Relaxed structures from a DFT study of K on Si's site in Si (Fd-3m)

They can include metastable forms and reference structures, such as a clean host or a free molecule. Learned potentials proposed many of the starting structures, and made any amorphous part.

A periodic cell (KSi53, charge -3), relaxed in r2SCAN:
54
Lattice="8.1665 -8.1665 0 8.1665 0 8.1665 0 -8.1665 8.1665" pbc="T T T"
K 8.857 -7.478 1.91
Si 4.754 -3.412 1.884
Si 6.764 -5.383 2.708
Si 2.788 -1.401 2.711
Si 3.429 -4.736 3.335
Si 8.828 -10.279 3.431
Si 6.053 -7.505 3.431
Si 7.481 -8.853 4.713
Si 4.718 -6.113 4.738
Si 10.222 -6.112 4.726
Si 2.052 -3.448 4.741
Si 7.472 -3.356 4.741
Si 4.81 -0.695 4.74
Si 8.903 -12.997 6.103
Si 6.12 -10.214 6.076
Si 11.587 -10.226 6.096
Si 8.846 -7.485 6.087
Si 3.34 -7.432 6.1
Si 6.105 -4.746 6.096
Si 7.511 -11.596 7.392
Si 10.216 -8.859 7.44
Si 4.738 -8.822 7.393
Si 12.955 -6.156 7.382
Si 7.472 -6.116 7.441
Si 10.177 -3.374 7.385
Si 1.842 -6.328 7.522
Si 4.767 -3.4 7.495
Si 7.706 -0.457 7.528
Si 6.139 -12.963 8.718
Si 11.485 -13.015 8.684
Si 3.372 -10.188 8.72
Si 14.387 -10.112 8.672
Si 8.828 -10.224 8.798
Si 6.109 -7.505 8.799
Si 11.582 -7.472 8.79
Si 8.861 -4.75 8.791
Si 10.216 -11.605 10.118
Si 12.98 -8.846 10.109
Si 4.728 -6.117 10.117
Si 7.487 -3.352 10.109
Si 7.465 -8.868 10.171
Si 10.218 -6.115 10.16
Si 14.297 -12.922 11.47
Si 6.073 -10.258 11.504
Si 11.577 -10.202 11.472
Si 8.842 -7.489 11.516
Si 11.65 -15.618 11.612
Si 8.882 -12.852 11.612
Si 12.935 -11.566 12.843
Si 10.216 -8.857 12.866
Si 7.474 -6.116 12.866
Si 11.58 -12.915 14.241
Si 14.356 -15.711 14.272
Si 8.786 -10.14 14.274

A periodic cell (KSi53, charge -1), relaxed in r2SCAN:
54
Lattice="8.1665 -8.1665 0 8.1665 0 8.1665 0 -8.1665 8.1665" pbc="T T T"
K 8.695 -7.285 1.92
Si 4.961 -3.599 2.151
Si 2.449 -1.091 2.19
Si 6.736 -5.372 2.572
Si 8.859 -10.269 3.371
Si 5.979 -7.444 3.445
Si 3.387 -4.806 3.431
Si 7.503 -8.811 4.656
Si 10.177 -6.141 4.659
Si 2.037 -3.424 4.763
Si 4.794 -0.679 4.768
Si 4.663 -6.157 4.876
Si 7.516 -3.296 4.892
Si 6.15 -10.203 6.009
Si 8.885 -13.013 6.086
Si 11.586 -10.226 6.107
Si 8.845 -7.483 6.073
Si 6.095 -4.741 6.137
Si 3.321 -7.527 6.186
Si 7.541 -11.549 7.349
Si 12.916 -6.175 7.348
Si 4.801 -8.886 7.433
Si 10.211 -8.847 7.428
Si 7.484 -6.125 7.44
Si 10.248 -3.44 7.434
Si 1.809 -6.345 7.528
Si 4.753 -3.399 7.526
Si 7.71 -0.434 7.551
Si 6.163 -12.962 8.595
Si 11.458 -13.033 8.697
Si 14.388 -10.098 8.694
Si 3.576 -10.38 8.784
Si 8.841 -10.21 8.794
Si 6.137 -7.511 8.805
Si 11.572 -7.474 8.791
Si 8.867 -4.775 8.804
Si 10.199 -11.6 10.118
Si 12.962 -8.835 10.114
Si 4.736 -6.129 10.1
Si 7.485 -3.373 10.098
Si 7.494 -8.859 10.175
Si 10.217 -6.131 10.172
Si 11.635 -15.673 11.543
Si 14.292 -12.931 11.453
Si 11.581 -10.216 11.47
Si 8.862 -7.501 11.537
Si 8.805 -12.775 11.628
Si 6.169 -10.199 11.601
Si 12.941 -11.577 12.824
Si 7.475 -6.115 12.843
Si 10.235 -8.878 12.877
Si 11.567 -12.952 14.175
Si 14.377 -15.69 14.258
Si 8.887 -10.118 14.37

A periodic cell (KSi53, charge -1, atomic moments summing to 0.7 μB), relaxed in r2SCAN:
54
Lattice="8.1665 -8.1665 0 8.1665 0 8.1665 0 -8.1665 8.1665" pbc="T T T"
K 8.846 -7.491 1.847
Si 4.763 -3.408 1.97
Si 6.883 -5.515 2.549
Si 2.656 -1.282 2.553
Si 8.835 -10.3 3.433
Si 6.031 -7.498 3.431
Si 3.409 -4.76 3.371
Si 7.494 -8.839 4.719
Si 10.203 -6.127 4.72
Si 4.709 -6.127 4.781
Si 2.041 -3.46 4.78
Si 7.485 -3.349 4.777
Si 4.817 -0.682 4.77
Si 8.874 -13.009 6.115
Si 6.123 -10.214 6.065
Si 11.594 -10.232 6.103
Si 3.326 -7.455 6.119
Si 8.85 -7.486 6.101
Si 6.1 -4.739 6.107
Si 7.517 -11.575 7.4
Si 10.223 -8.861 7.44
Si 4.758 -8.819 7.396
Si 12.935 -6.154 7.394
Si 7.475 -6.111 7.439
Si 10.182 -3.396 7.393
Si 1.857 -6.307 7.507
Si 4.764 -3.399 7.512
Si 7.665 -0.493 7.497
Si 11.488 -13.016 8.705
Si 6.1 -12.911 8.712
Si 3.425 -10.232 8.715
Si 14.38 -10.121 8.705
Si 8.835 -10.209 8.801
Si 6.121 -7.498 8.796
Si 11.573 -7.473 8.799
Si 8.859 -4.756 8.796
Si 10.218 -11.593 10.11
Si 12.961 -8.849 10.112
Si 4.744 -6.116 10.114
Si 7.484 -3.372 10.115
Si 7.477 -8.852 10.166
Si 10.213 -6.116 10.163
Si 14.294 -12.926 11.483
Si 6.115 -10.22 11.533
Si 11.568 -10.201 11.477
Si 8.851 -7.489 11.521
Si 11.664 -15.63 11.597
Si 8.867 -12.834 11.595
Si 12.93 -11.56 12.838
Si 10.221 -8.856 12.868
Si 7.478 -6.116 12.86
Si 11.579 -12.921 14.226
Si 14.362 -15.677 14.276
Si 8.819 -10.133 14.282

A periodic cell (KSi53, charge +1), relaxed in r2SCAN:
54
Lattice="8.1665 -8.1665 0 8.1665 0 8.1665 0 -8.1665 8.1665" pbc="T T T"
K 7.983 -7.887 0.651
Si 4.793 -3.383 2.067
Si 2.293 -0.78 2.21
Si 7.294 -5.718 2.463
Si 8.847 -10.19 3.37
Si 6.122 -7.491 3.434
Si 3.412 -4.759 3.392
Si 4.736 -0.668 4.749
Si 7.534 -8.822 4.758
Si 4.764 -6.115 4.76
Si 10.24 -6.068 4.826
Si 2.034 -3.422 4.753
Si 7.411 -3.242 4.905
Si 6.191 -10.195 6.129
Si 11.556 -10.223 6.116
Si 8.877 -7.466 6.135
Si 6.107 -4.769 6.149
Si 8.884 -12.976 6.163
Si 3.433 -7.46 6.152
Si 6.88 -1.398 6.716
Si 7.555 -11.556 7.488
Si 4.836 -8.815 7.467
Si 10.233 -8.841 7.476
Si 2.069 -6.174 7.503
Si 7.509 -6.11 7.476
Si 13.004 -6.132 7.51
Si 4.648 -3.505 7.496
Si 10.291 -3.402 7.515
Si 14.202 -10.329 8.781
Si 3.486 -10.175 8.825
Si 11.596 -7.477 8.834
Si 8.884 -4.757 8.83
Si 11.497 -12.993 8.892
Si 6.169 -12.882 8.852
Si 8.883 -10.186 8.864
Si 6.16 -7.458 8.858
Si 10.239 -11.527 10.232
Si 7.517 -8.823 10.2
Si 12.978 -8.835 10.156
Si 4.804 -6.09 10.208
Si 10.236 -6.119 10.189
Si 7.509 -3.388 10.151
Si 11.581 -15.542 11.593
Si 14.343 -12.9 11.562
Si 11.644 -10.18 11.567
Si 6.134 -10.146 11.569
Si 8.883 -7.475 11.559
Si 8.925 -12.79 11.709
Si 12.996 -11.543 12.928
Si 10.288 -8.801 12.896
Si 7.53 -6.112 12.908
Si 14.285 -15.631 14.212
Si 11.667 -12.904 14.324
Si 9.031 -10.17 14.306

A periodic cell (KSi53, charge +1, atomic moments summing to 0.8 μB), relaxed in r2SCAN:
54
Lattice="8.1665 -8.1665 0 8.1665 0 8.1665 0 -8.1665 8.1665" pbc="T T T"
K 8.066 -7.822 0.624
Si 4.815 -3.397 2.069
Si 2.247 -0.786 2.162
Si 7.241 -5.699 2.441
Si 8.869 -10.198 3.386
Si 6.116 -7.479 3.439
Si 3.416 -4.754 3.4
Si 7.537 -8.818 4.749
Si 4.716 -0.655 4.737
Si 4.753 -6.111 4.779
Si 10.237 -6.084 4.802
Si 2.038 -3.406 4.751
Si 7.443 -3.276 4.891
Si 8.869 -12.938 6.129
Si 6.182 -10.181 6.12
Si 11.559 -10.213 6.119
Si 8.872 -7.462 6.132
Si 3.429 -7.485 6.156
Si 6.113 -4.766 6.159
Si 6.93 -1.388 6.771
Si 2.116 -6.072 7.437
Si 7.545 -11.538 7.474
Si 4.823 -8.83 7.483
Si 10.227 -8.836 7.476
Si 7.507 -6.115 7.486
Si 12.994 -6.15 7.501
Si 4.666 -3.479 7.494
Si 10.304 -3.424 7.529
Si 6.172 -12.892 8.818
Si 14.218 -10.325 8.817
Si 3.487 -10.194 8.847
Si 11.589 -7.479 8.838
Si 8.881 -4.763 8.841
Si 11.525 -12.964 8.906
Si 8.872 -10.179 8.86
Si 6.151 -7.465 8.861
Si 10.226 -11.521 10.228
Si 7.507 -8.828 10.209
Si 12.97 -8.831 10.165
Si 4.793 -6.108 10.218
Si 10.24 -6.117 10.199
Si 7.517 -3.399 10.179
Si 11.565 -15.582 11.577
Si 14.33 -12.912 11.569
Si 6.135 -10.155 11.586
Si 11.638 -10.187 11.569
Si 8.88 -7.476 11.56
Si 8.913 -12.799 11.698
Si 12.99 -11.549 12.934
Si 10.274 -8.811 12.897
Si 7.521 -6.125 12.914
Si 14.281 -15.661 14.217
Si 11.656 -12.925 14.311
Si 9.04 -10.191 14.322

A periodic cell (KSi53, charge +3), relaxed in r2SCAN:
54
Lattice="8.1665 -8.1665 0 8.1665 0 8.1665 0 -8.1665 8.1665" pbc="T T T"
Si 4.769 -3.398 2.036
Si 7.22 -5.858 2.362
Si 2.305 -0.948 2.36
Si 8.776 -10.226 3.424
Si 6.112 -7.557 3.42
Si 3.399 -4.77 3.368
Si 4.781 -6.104 4.716
Si 2.063 -3.394 4.722
Si 7.459 -3.398 4.741
Si 4.754 -0.702 4.731
Si 7.481 -8.853 4.809
Si 10.209 -6.12 4.812
Si 8.833 -12.887 6.106
Si 11.549 -10.196 6.11
Si 3.451 -7.489 6.104
Si 8.844 -7.487 6.141
Si 6.136 -4.781 6.111
Si 6.121 -10.209 6.168
Si 2.53 -5.633 7.1
Si 7.012 -1.163 7.096
Si 4.742 -3.422 7.423
Si 7.512 -11.549 7.513
Si 4.783 -8.816 7.513
Si 10.205 -8.845 7.481
Si 12.917 -6.153 7.517
Si 7.488 -6.125 7.48
Si 10.19 -3.421 7.516
K 8.851 -15.642 8.51
Si 6.129 -12.929 8.817
Si 3.406 -10.203 8.817
Si 14.223 -10.282 8.94
Si 8.859 -10.186 8.858
Si 6.147 -7.47 8.859
Si 11.549 -7.501 8.857
Si 8.834 -4.783 8.855
Si 11.612 -12.882 8.972
Si 10.202 -11.512 10.237
Si 12.878 -8.856 10.222
Si 7.496 -8.836 10.199
Si 4.817 -6.128 10.235
Si 10.204 -6.129 10.194
Si 7.479 -3.46 10.225
Si 6.134 -10.194 11.539
Si 11.579 -15.59 11.599
Si 8.905 -12.911 11.604
Si 14.291 -12.933 11.642
Si 11.571 -10.207 11.641
Si 8.852 -7.482 11.555
Si 10.185 -8.808 12.939
Si 7.521 -6.156 12.94
Si 12.931 -11.57 12.984
Si 14.254 -15.638 14.272
Si 11.575 -12.933 14.335
Si 8.877 -10.241 14.277

A periodic cell (KSi53, charge -2, atomic moments summing to 0.4 μB), relaxed in r2SCAN:
54
Lattice="8.1665 -8.1665 0 8.1665 0 8.1665 0 -8.1665 8.1665" pbc="T T T"
K 8.86 -7.477 1.923
Si 4.76 -3.405 1.965
Si 6.826 -5.459 2.604
Si 2.717 -1.341 2.609
Si 8.835 -10.298 3.439
Si 6.032 -7.5 3.437
Si 3.415 -4.753 3.369
Si 7.49 -8.844 4.704
Si 10.209 -6.122 4.71
Si 4.712 -6.123 4.776
Si 2.044 -3.456 4.779
Si 7.482 -3.346 4.784
Si 4.82 -0.684 4.782
Si 8.887 -13.007 6.12
Si 6.125 -10.208 6.064
Si 11.589 -10.228 6.112
Si 8.848 -7.485 6.088
Si 3.327 -7.447 6.118
Si 6.104 -4.746 6.112
Si 7.513 -11.575 7.396
Si 10.215 -8.854 7.442
Si 4.758 -8.821 7.395
Si 12.939 -6.15 7.391
Si 7.478 -6.119 7.442
Si 10.181 -3.394 7.392
Si 1.823 -6.345 7.531
Si 4.763 -3.404 7.51
Si 7.715 -0.45 7.543
Si 11.47 -13.029 8.684
Si 6.128 -12.938 8.708
Si 3.395 -10.203 8.708
Si 14.393 -10.108 8.681
Si 8.832 -10.215 8.803
Si 6.118 -7.501 8.803
Si 11.576 -7.471 8.798
Si 8.862 -4.757 8.798
Si 10.213 -11.604 10.114
Si 12.97 -8.849 10.11
Si 4.73 -6.118 10.114
Si 7.486 -3.361 10.111
Si 7.475 -8.858 10.172
Si 10.215 -6.118 10.167
Si 14.291 -12.922 11.475
Si 6.104 -10.228 11.538
Si 11.577 -10.21 11.475
Si 8.846 -7.487 11.528
Si 11.669 -15.635 11.614
Si 8.864 -12.832 11.615
Si 12.933 -11.567 12.846
Si 10.222 -8.86 12.868
Si 7.473 -6.111 12.868
Si 11.573 -12.925 14.229
Si 14.372 -15.691 14.29
Si 8.806 -10.126 14.291

A periodic cell (KSi53, atomic moments summing to 0.4 μB), relaxed in r2SCAN:
54
Lattice="8.1665 -8.1665 0 8.1665 0 8.1665 0 -8.1665 8.1665" pbc="T T T"
K 8.714 -7.332 1.907
Si 4.937 -3.572 2.146
Si 2.48 -1.124 2.253
Si 6.771 -5.412 2.54
Si 8.859 -10.278 3.395
Si 3.387 -4.81 3.426
Si 5.979 -7.438 3.459
Si 7.5 -8.81 4.676
Si 10.173 -6.14 4.673
Si 2.05 -3.432 4.773
Si 4.8 -0.689 4.773
Si 4.663 -6.141 4.884
Si 7.502 -3.299 4.89
Si 6.142 -10.205 6.014
Si 8.849 -13 6.071
Si 11.582 -10.218 6.113
Si 8.844 -7.481 6.081
Si 6.102 -4.742 6.15
Si 3.324 -7.554 6.173
Si 7.534 -11.539 7.363
Si 4.804 -8.887 7.44
Si 10.209 -8.842 7.434
Si 12.906 -6.169 7.36
Si 10.25 -3.444 7.44
Si 1.803 -6.344 7.464
Si 7.488 -6.126 7.451
Si 4.753 -3.389 7.523
Si 7.708 -0.438 7.468
Si 6.157 -12.957 8.606
Si 11.448 -13.037 8.725
Si 14.399 -10.086 8.725
Si 3.571 -10.377 8.786
Si 8.843 -10.206 8.795
Si 6.135 -7.508 8.807
Si 11.572 -7.476 8.795
Si 8.868 -4.773 8.806
Si 10.187 -11.596 10.126
Si 12.96 -8.823 10.126
Si 4.734 -6.137 10.106
Si 7.498 -3.372 10.107
Si 7.496 -8.856 10.168
Si 10.217 -6.131 10.168
Si 14.28 -12.919 11.444
Si 11.586 -10.222 11.465
Si 8.86 -7.498 11.527
Si 11.641 -15.671 11.558
Si 8.799 -12.781 11.629
Si 6.176 -10.194 11.593
Si 12.938 -11.576 12.826
Si 7.469 -6.104 12.813
Si 10.24 -8.879 12.851
Si 14.365 -15.651 14.236
Si 11.567 -12.947 14.178
Si 8.919 -10.128 14.346

A periodic cell (KSi53, charge +2, atomic moments summing to 0.4 μB), relaxed in r2SCAN:
54
Lattice="8.1665 -8.1665 0 8.1665 0 8.1665 0 -8.1665 8.1665" pbc="T T T"
Si 4.764 -3.409 2.069
Si 7.255 -5.918 2.333
Si 2.251 -0.926 2.344
Si 6.107 -7.548 3.447
Si 3.392 -4.778 3.409
Si 8.781 -10.235 3.452
Si 7.472 -8.862 4.817
Si 4.768 -6.114 4.769
Si 10.199 -6.128 4.809
Si 2.057 -3.408 4.775
Si 7.463 -3.397 4.773
Si 4.759 -0.697 4.764
Si 8.784 -12.894 6.092
Si 3.439 -7.534 6.09
Si 6.101 -10.225 6.165
Si 11.566 -10.206 6.151
Si 8.839 -7.493 6.151
Si 6.124 -4.766 6.153
Si 2.621 -5.534 6.897
Si 7.062 -1.112 7.102
Si 7.484 -11.563 7.516
Si 4.763 -8.842 7.518
Si 10.204 -8.848 7.495
Si 7.484 -6.128 7.495
Si 12.917 -6.143 7.517
Si 4.768 -3.397 7.509
Si 10.196 -3.42 7.519
K 8.999 -15.524 8.405
Si 6.119 -12.938 8.846
Si 3.398 -10.217 8.849
Si 11.593 -12.899 8.907
Si 8.847 -10.201 8.858
Si 14.266 -10.235 8.94
Si 6.129 -7.484 8.859
Si 11.557 -7.499 8.865
Si 8.835 -4.777 8.866
Si 10.193 -11.555 10.214
Si 7.483 -8.847 10.203
Si 12.902 -8.846 10.23
Si 4.77 -6.138 10.211
Si 10.208 -6.127 10.206
Si 7.484 -3.437 10.23
Si 11.572 -15.61 11.605
Si 8.885 -12.918 11.608
Si 14.266 -12.937 11.595
Si 6.133 -10.196 11.569
Si 11.566 -10.228 11.595
Si 8.844 -7.488 11.552
Si 10.196 -8.837 12.907
Si 7.49 -6.142 12.906
Si 12.918 -11.58 12.96
Si 14.265 -15.62 14.276
Si 11.568 -12.936 14.33
Si 8.893 -10.233 14.279

A periodic cell (KSi53, charge +2, atomic moments summing to 0.4 μB), relaxed in r2SCAN:
54
Lattice="8.1665 -8.1665 0 8.1665 0 8.1665 0 -8.1665 8.1665" pbc="T T T"
Si 4.747 -3.424 2.073
Si 7.188 -5.912 2.351
Si 2.271 -1.002 2.373
Si 3.376 -4.798 3.414
Si 8.762 -10.261 3.459
Si 6.086 -7.576 3.451
Si 7.457 -8.881 4.818
Si 10.183 -6.153 4.793
Si 4.753 -6.131 4.774
Si 2.044 -3.431 4.786
Si 7.461 -3.416 4.764
Si 4.752 -0.708 4.764
Si 8.765 -12.919 6.098
Si 11.56 -10.219 6.147
Si 3.423 -7.554 6.091
Si 8.826 -7.51 6.146
Si 6.118 -4.778 6.146
Si 6.083 -10.248 6.161
Si 2.637 -5.522 6.852
Si 7.163 -1.004 7.233
Si 7.469 -11.58 7.518
Si 4.751 -8.86 7.516
Si 10.191 -8.865 7.489
Si 12.891 -6.161 7.511
Si 7.472 -6.144 7.49
Si 4.781 -3.391 7.5
Si 10.174 -3.441 7.511
K 9.148 -15.401 8.578
Si 6.089 -12.952 8.837
Si 3.387 -10.246 8.838
Si 11.606 -12.897 8.88
Si 8.832 -10.214 8.854
Si 14.264 -10.241 8.944
Si 6.12 -7.503 8.854
Si 11.538 -7.518 8.867
Si 8.82 -4.796 8.867
Si 10.184 -11.577 10.196
Si 7.471 -8.863 10.204
Si 12.879 -8.871 10.232
Si 4.759 -6.153 10.197
Si 10.189 -6.147 10.209
Si 7.466 -3.46 10.234
Si 11.568 -15.633 11.595
Si 14.251 -12.961 11.598
Si 8.871 -12.937 11.593
Si 6.122 -10.214 11.569
Si 11.541 -10.25 11.596
Si 8.829 -7.508 11.56
Si 10.177 -8.861 12.915
Si 7.471 -6.164 12.913
Si 12.898 -11.602 12.956
Si 14.258 -15.642 14.293
Si 11.543 -12.958 14.321
Si 8.863 -10.241 14.293

A periodic cell (KSi53, charge +1), relaxed in r2SCAN:
54
Lattice="8.1665 -8.1665 0 8.1665 0 8.1665 0 -8.1665 8.1665" pbc="T T T"
Si 4.727 -3.431 2.061
Si 7.215 -5.979 2.302
Si 2.186 -0.976 2.332
Si 6.084 -7.593 3.442
Si 3.371 -4.809 3.41
Si 8.752 -10.281 3.469
Si 7.441 -8.901 4.803
Si 10.168 -6.162 4.773
Si 4.742 -6.141 4.767
Si 2.05 -3.47 4.806
Si 7.454 -3.419 4.756
Si 4.739 -0.71 4.754
Si 8.743 -12.925 6.089
Si 6.06 -10.26 6.149
Si 11.554 -10.226 6.142
Si 3.42 -7.557 6.065
Si 8.809 -7.521 6.131
Si 6.104 -4.781 6.134
Si 2.752 -5.394 6.666
Si 7.2 -0.966 7.258
Si 7.44 -11.594 7.498
Si 4.725 -8.875 7.494
Si 10.18 -8.871 7.475
Si 12.886 -6.169 7.496
Si 7.457 -6.148 7.474
Si 4.783 -3.386 7.497
Si 10.164 -3.444 7.497
K 9.263 -15.299 8.464
Si 6.077 -12.963 8.839
Si 11.592 -12.899 8.823
Si 3.365 -10.246 8.838
Si 8.814 -10.229 8.835
Si 6.101 -7.516 8.835
Si 14.272 -10.234 8.93
Si 11.532 -7.527 8.856
Si 8.807 -4.801 8.856
Si 10.176 -11.6 10.169
Si 7.46 -8.87 10.193
Si 12.88 -8.881 10.221
Si 4.723 -6.157 10.166
Si 10.184 -6.15 10.196
Si 7.455 -3.46 10.229
Si 11.546 -15.65 11.572
Si 14.227 -12.977 11.567
Si 8.851 -12.95 11.57
Si 11.525 -10.264 11.567
Si 6.107 -10.222 11.56
Si 8.82 -7.511 11.551
Si 12.882 -11.614 12.933
Si 10.181 -8.872 12.897
Si 7.451 -6.157 12.897
Si 14.254 -15.656 14.28
Si 11.529 -12.969 14.308
Si 8.85 -10.238 14.281

A periodic cell (KSi53, charge +1), relaxed in r2SCAN:
54
Lattice="8.1665 -8.1665 0 8.1665 0 8.1665 0 -8.1665 8.1665" pbc="T T T"
Si 4.739 -3.406 2.061
Si 7.2 -5.946 2.3
Si 2.221 -0.989 2.349
Si 6.09 -7.567 3.445
Si 3.382 -4.787 3.405
Si 8.764 -10.264 3.473
Si 4.757 -0.679 4.748
Si 7.456 -8.874 4.801
Si 4.749 -6.111 4.772
Si 10.176 -6.139 4.758
Si 2.07 -3.456 4.817
Si 7.473 -3.386 4.751
Si 8.751 -12.906 6.097
Si 6.07 -10.233 6.143
Si 11.573 -10.194 6.137
Si 3.426 -7.528 6.069
Si 8.821 -7.492 6.125
Si 6.121 -4.747 6.127
Si 2.764 -5.363 6.665
Si 7.3 -0.846 7.335
Si 7.449 -11.566 7.497
Si 4.737 -8.847 7.492
Si 10.193 -8.844 7.468
Si 7.471 -6.119 7.468
Si 12.891 -6.146 7.482
Si 10.17 -3.421 7.485
Si 4.822 -3.333 7.492
K 9.381 -15.204 8.591
Si 6.075 -12.938 8.828
Si 11.63 -12.847 8.808
Si 3.379 -10.231 8.827
Si 8.825 -10.198 8.83
Si 6.116 -7.487 8.829
Si 14.306 -10.183 8.921
Si 11.544 -7.502 8.851
Si 8.821 -4.775 8.854
Si 10.192 -11.571 10.159
Si 12.89 -8.857 10.219
Si 7.473 -8.84 10.19
Si 4.741 -6.123 10.157
Si 10.194 -6.129 10.193
Si 7.467 -3.432 10.223
Si 11.565 -15.623 11.564
Si 8.859 -12.921 11.558
Si 14.243 -12.949 11.566
Si 6.121 -10.194 11.554
Si 11.533 -10.236 11.565
Si 8.831 -7.484 11.555
Si 12.892 -11.587 12.927
Si 10.191 -8.847 12.9
Si 7.459 -6.132 12.9
Si 14.274 -15.639 14.286
Si 11.535 -12.945 14.295
Si 8.852 -10.199 14.288

A periodic cell (KSi53, charge +1, atomic moments summing to 0.8 μB), relaxed in r2SCAN:
54
Lattice="8.1665 -8.1665 0 8.1665 0 8.1665 0 -8.1665 8.1665" pbc="T T T"
Si 4.726 -3.407 2.053
Si 7.136 -5.888 2.288
Si 2.31 -1.075 2.36
Si 6.074 -7.553 3.428
Si 3.372 -4.79 3.406
Si 8.768 -10.275 3.452
Si 10.166 -6.15 4.724
Si 7.456 -8.867 4.774
Si 4.753 -6.128 4.765
Si 2.036 -3.439 4.798
Si 7.48 -3.377 4.755
Si 4.779 -0.68 4.766
Si 8.738 -12.921 6.101
Si 6.074 -10.228 6.118
Si 11.565 -10.199 6.123
Si 3.404 -7.533 6.077
Si 8.823 -7.497 6.108
Si 6.128 -4.755 6.112
Si 2.634 -5.484 6.798
Si 7.447 -0.699 7.443
Si 7.445 -11.555 7.492
Si 4.746 -8.847 7.485
Si 10.19 -8.844 7.463
Si 7.475 -6.127 7.46
Si 12.881 -6.145 7.456
Si 10.163 -3.433 7.45
Si 4.841 -3.319 7.463
Si 6.054 -12.929 8.796
Si 11.661 -12.818 8.809
Si 3.378 -10.251 8.784
Si 8.826 -10.198 8.826
Si 6.118 -7.488 8.825
Si 11.543 -7.495 8.841
Si 8.823 -4.776 8.84
K 9.45 -15.148 8.92
Si 14.328 -10.16 8.859
Si 10.187 -11.568 10.16
Si 12.897 -8.861 10.19
Si 7.468 -8.847 10.186
Si 4.745 -6.132 10.158
Si 10.187 -6.131 10.188
Si 7.458 -3.426 10.191
Si 8.826 -7.488 11.548
Si 11.588 -15.656 11.577
Si 8.831 -12.908 11.56
Si 14.25 -12.944 11.555
Si 6.114 -10.204 11.55
Si 11.538 -10.225 11.554
Si 12.889 -11.589 12.91
Si 10.174 -8.857 12.898
Si 7.447 -6.148 12.895
Si 14.285 -15.654 14.304
Si 11.524 -12.956 14.261
Si 8.828 -10.19 14.297

A periodic cell (KSi53, atomic moments summing to 0.4 μB), relaxed in r2SCAN:
54
Lattice="8.1665 -8.1665 0 8.1665 0 8.1665 0 -8.1665 8.1665" pbc="T T T"
Si 4.753 -3.389 2.08
Si 7.414 -6.062 2.207
Si 2.082 -0.733 2.214
Si 8.803 -10.186 3.449
Si 6.124 -7.502 3.447
Si 3.389 -4.75 3.443
Si 7.463 -8.844 4.803
Si 4.765 -6.097 4.788
Si 10.2 -6.103 4.805
Si 2.044 -3.377 4.793
Si 7.465 -3.401 4.797
Si 4.737 -0.673 4.795
Si 8.776 -12.853 6.076
Si 3.455 -7.525 6.071
Si 6.094 -10.21 6.161
Si 11.559 -10.201 6.187
Si 8.831 -7.473 6.152
Si 6.101 -4.748 6.185
Si 2.739 -5.399 6.709
Si 6.901 -1.242 6.888
Si 7.46 -11.556 7.51
Si 4.749 -8.842 7.509
Si 10.192 -8.827 7.504
Si 7.478 -6.111 7.505
Si 12.923 -6.101 7.523
Si 10.21 -3.385 7.523
Si 4.749 -3.391 7.566
K 0.76 -7.392 7.975
Si 6.143 -12.94 8.884
Si 11.542 -12.93 8.862
Si 3.37 -10.163 8.884
Si 8.833 -10.198 8.866
Si 14.279 -10.19 8.909
Si 6.109 -7.474 8.866
Si 11.557 -7.471 8.868
Si 8.835 -4.746 8.868
Si 10.187 -11.579 10.207
Si 7.466 -8.842 10.218
Si 12.931 -8.814 10.222
Si 4.727 -6.121 10.205
Si 10.212 -6.093 10.217
Si 7.488 -3.376 10.221
Si 14.258 -12.91 11.549
Si 11.565 -10.214 11.548
Si 11.55 -15.617 11.608
Si 8.853 -12.922 11.607
Si 6.117 -10.188 11.609
Si 8.839 -7.468 11.556
Si 12.917 -11.556 12.932
Si 10.217 -8.834 12.888
Si 7.472 -6.091 12.889
Si 14.238 -15.577 14.251
Si 11.573 -12.904 14.329
Si 8.901 -10.235 14.251

A periodic cell (KSi53, atomic moments summing to 0.4 μB), relaxed in r2SCAN:
54
Lattice="8.1665 -8.1665 0 8.1665 0 8.1665 0 -8.1665 8.1665" pbc="T T T"
Si 7.344 -6.127 2.072
Si 4.72 -3.444 2.067
Si 2.247 -1.117 2.452
Si 6.146 -7.583 3.389
Si 3.393 -4.848 3.417
Si 8.768 -10.367 3.535
Si 4.818 -6.187 4.722
Si 10.149 -6.169 4.741
Si 7.452 -8.915 4.796
Si 7.494 -3.424 4.753
Si 4.773 -0.714 4.778
Si 2.101 -3.578 4.907
Si 3.444 -7.515 6.033
Si 6.045 -10.255 6.143
Si 8.814 -7.529 6.128
Si 6.119 -4.784 6.11
Si 8.698 -12.985 6.167
Si 11.574 -10.228 6.155
Si 2.742 -5.369 6.685
Si 7.398 -11.597 7.515
Si 4.708 -8.861 7.497
Si 10.181 -8.877 7.48
Si 12.871 -6.165 7.47
Si 7.461 -6.15 7.472
Si 10.141 -3.437 7.471
Si 4.862 -3.34 7.49
Si 7.492 -0.636 7.523
K 1.633 -7.159 8.742
Si 11.661 -12.827 8.81
Si 3.36 -10.27 8.837
Si 8.811 -10.242 8.836
Si 6.107 -7.52 8.839
Si 6.044 -12.982 8.852
Si 14.357 -10.171 8.866
Si 11.541 -7.531 8.855
Si 8.818 -4.806 8.86
Si 10.185 -11.608 10.176
Si 7.462 -8.88 10.203
Si 12.911 -8.895 10.204
Si 4.728 -6.157 10.169
Si 10.184 -6.168 10.203
Si 7.456 -3.457 10.218
Si 8.807 -12.983 11.524
Si 11.577 -15.68 11.606
Si 14.234 -12.978 11.572
Si 6.109 -10.244 11.567
Si 11.527 -10.247 11.559
Si 8.818 -7.517 11.572
Si 12.869 -11.613 12.923
Si 10.18 -8.88 12.923
Si 7.425 -6.177 12.919
Si 14.272 -15.698 14.329
Si 11.503 -12.973 14.283
Si 8.791 -10.192 14.318
